Relaxed structures: Ga2Al3P5

Films of Ga2Al3P5 with (010) faces were cut to different thicknesses. Each has the bulk's composition, and bare surfaces. Indices refer to the conventional cell of the ordered crystal (Cm). On the cubic axes of the simpler crystal in which Al and Ga aren't told apart, (010) is of the type {110}. The in-plane lattice was held at the bulk's, and all atoms relaxed.

Ga2Al3P5 (Cm), relaxed in r2SCAN (VASP):
{"group": "Cm", "cell": {"a": 12.813, "b": 3.866, "c": 9.462, "beta": 119.52}, "sites": [["Al", "2a", 0.2, 0, 0.7997], ["Al", "2a", 0.2996, 0.5, 0.2], ["Al", "2a", 0.4001, 0, 0.6003], ["Ga", "2a", 0.0001, 0, 0.0004], ["Ga", "2a", 0.0999, 0.5, 0.3993], ["P", "2a", 0.1001, 0.5, 0.6498], ["P", "2a", 0.2002, 0, 0.05], ["P", "2a", 0.3003, 0.5, 0.4505], ["P", "2a", 0.4001, 0, 0.8503], ["P", "2a", 0.4997, 0.5, 0.2498]]}

The (010) surface of Ga2Al3P5 (Cm), 3.9 Å film, relaxed in r2SCAN (VASP):
20
Lattice="11.5833 -0.0008 0 -2.5701 9.105 0 0 0 14.9311" pbc="T T F"
P 10.082 0.53 6.314
P -0.191 4.168 6.318
P 6.22 5.981 6.327
P 1.102 7.815 6.32
P 4.95 2.349 6.356
Al 3.422 0.83 7.22
Al 9.864 2.662 7.197
Ga 4.691 4.484 7.216
Ga -0.432 6.307 7.178
Al 6.001 8.118 7.202
Al 1.494 3.566 7.729
Al 7.928 5.383 7.711
Al 2.787 7.215 7.734
Ga -2.386 9.037 7.715
Ga 6.645 1.754 7.754
P 1.713 1.429 8.604
P 8.179 3.262 8.611
P 3.005 5.083 8.617
P 9.457 6.901 8.575
P 4.315 8.72 8.613

The (010) surface of Ga2Al3P5 (Cm), 3.9 Å film, relaxed in PBEsol (VASP):
20
Lattice="11.5715 0 0 -2.5669 9.0967 0 0 0 14.9311" pbc="T T F"
P 10.075 0.531 6.295
P 4.94 2.35 6.341
P -0.199 4.171 6.298
P 6.204 5.977 6.298
P 1.092 7.808 6.296
Al 3.424 0.825 7.245
Al 9.862 2.657 7.222
Ga 4.69 4.482 7.222
Ga -0.427 6.3 7.193
Al 6.004 8.109 7.222
Ga 6.642 1.752 7.738
Al 1.502 3.56 7.71
Al 7.926 5.373 7.687
Al 2.793 7.205 7.71
Ga -2.38 9.03 7.709
P 1.701 1.429 8.633
P 8.161 3.259 8.635
P 3.006 5.079 8.636
P 9.443 6.898 8.59
P 4.304 8.719 8.633

The (010) surface of Ga2Al3P5 (Cm), 5.8 Å film, relaxed in r2SCAN (VASP):
30
Lattice="11.5833 -0.0008 0 -2.5701 9.105 0 0 0 16.8621" pbc="T T F"
P 10.293 0.459 6.306
P 5.15 2.274 6.309
P -0.004 4.102 6.325
P 6.434 5.917 6.323
P 1.29 7.74 6.324
Al 3.405 0.843 6.848
Al 9.838 2.663 6.843
Ga 4.697 4.48 6.843
Al 5.99 8.13 6.842
Ga -0.446 6.308 6.854
Ga 11.372 0.071 8.431
P 1.76 1.427 8.431
Ga 6.233 1.89 8.431
P 8.2 3.247 8.431
Al 1.083 3.715 8.431
P 3.05 5.064 8.431
Al 7.516 5.538 8.431
P 9.478 6.891 8.431
Al 2.378 7.354 8.431
P 4.346 8.707 8.431
Al 3.405 0.843 10.014
Al 9.838 2.663 10.019
Ga 4.697 4.48 10.019
Ga -0.446 6.308 10.009
Al 5.99 8.13 10.02
P -0.004 4.102 10.537
P 6.434 5.917 10.539
P 1.29 7.74 10.538
P 10.293 0.459 10.556
P 5.15 2.274 10.553

The (010) surface of Ga2Al3P5 (Cm), 5.8 Å film, relaxed in PBEsol (VASP):
30
Lattice="11.5715 0 0 -2.5669 9.0967 0 0 0 16.8621" pbc="T T F"
P 10.302 0.452 6.292
P 5.159 2.272 6.298
P 0.006 4.1 6.308
P 6.434 5.906 6.306
P 1.295 7.725 6.307
Al 3.409 0.841 6.868
Al 9.837 2.657 6.862
Ga 4.698 4.474 6.859
Ga -0.444 6.301 6.869
Al 5.991 8.122 6.862
Ga 11.342 0.076 8.431
P 1.74 1.43 8.431
Ga 6.206 1.898 8.431
P 8.176 3.247 8.431
Al 1.062 3.721 8.431
P 3.042 5.061 8.431
Al 7.488 5.542 8.431
P 9.46 6.89 8.431
Al 2.354 7.353 8.431
P 4.323 8.711 8.431
Al 3.409 0.841 9.994
Al 9.837 2.657 10
Ga 4.698 4.474 10.003
Ga -0.444 6.301 9.993
Al 5.991 8.122 10
P 10.302 0.452 10.57
P 5.159 2.272 10.565
P 0.006 4.1 10.555
P 6.434 5.906 10.556
P 1.295 7.725 10.555

The (010) surface of Ga2Al3P5 (Cm), 7.7 Å film, relaxed in r2SCAN (VASP):
40
Lattice="11.5833 -0.0008 0 -2.5701 9.105 0 0 0 18.7932" pbc="T T F"
P 10.304 0.455 6.298
P 5.161 2.276 6.312
P -0.002 4.103 6.311
P 6.431 5.913 6.306
P 1.288 7.739 6.304
Al 3.463 0.824 6.945
Al 9.896 2.641 6.94
Ga 4.742 4.465 6.944
Ga -0.402 6.293 6.946
Al 6.046 8.11 6.938
Ga 11.461 0.043 8.321
Ga 6.318 1.864 8.331
Al 1.159 3.686 8.315
Al 7.592 5.504 8.311
Al 2.452 7.33 8.309
P 1.816 1.409 8.476
P 8.257 3.229 8.479
P 3.095 5.05 8.472
P 9.529 6.869 8.468
P 4.395 8.687 8.47
P 10.172 0.497 10.321
P 5.022 2.317 10.325
P -0.111 4.135 10.323
P 6.323 5.962 10.318
P 1.18 7.782 10.314
Al 3.085 0.952 10.482
Al 9.529 2.777 10.484
Ga 4.384 4.596 10.473
Ga -0.759 6.417 10.462
Al 5.666 8.238 10.478
Ga 6.675 1.74 11.848
Al 7.969 5.376 11.848
Ga -2.335 9.018 11.85
Al 1.539 3.558 11.855
Al 2.819 7.194 11.853
P 1.925 1.361 12.487
P 8.364 3.186 12.49
P 3.228 5.008 12.495
P -1.916 6.829 12.482
P 4.505 8.655 12.482

The (010) surface of Ga2Al3P5 (Cm), 7.7 Å film, relaxed in PBEsol (VASP):
40
Lattice="11.5715 0 0 -2.5669 9.0967 0 0 0 18.7932" pbc="T T F"
P 10.31 0.449 6.288
P 5.167 2.274 6.303
P 0.003 4.101 6.29
P 6.427 5.904 6.284
P 1.289 7.727 6.282
Al 3.473 0.819 6.98
Al 9.9 2.634 6.976
Ga 4.745 4.458 6.962
Ga -0.395 6.285 6.962
Al 6.054 8.1 6.973
Ga 11.444 0.043 8.319
Ga 6.301 1.868 8.333
Al 1.147 3.691 8.31
Al 7.573 5.504 8.304
Al 2.439 7.323 8.302
P 1.801 1.413 8.489
P 8.236 3.229 8.494
P 3.092 5.045 8.481
P 9.515 6.865 8.473
P 4.378 8.688 8.482
P 10.161 0.497 10.312
P 5.013 2.317 10.32
P -0.125 4.14 10.311
P 6.303 5.961 10.305
P 1.166 7.777 10.299
Al 3.071 0.955 10.489
Al 9.508 2.775 10.491
Ga 4.375 4.591 10.474
Ga -0.768 6.417 10.46
Al 5.649 8.239 10.483
Ga 6.675 1.736 11.831
Al 1.552 3.551 11.82
Al 7.975 5.367 11.813
Al 2.831 7.182 11.818
Ga -2.324 9.006 11.832
P 1.924 1.356 12.509
P 8.359 3.178 12.511
P 3.241 4.998 12.506
P -1.902 6.822 12.491
P 4.506 8.65 12.504
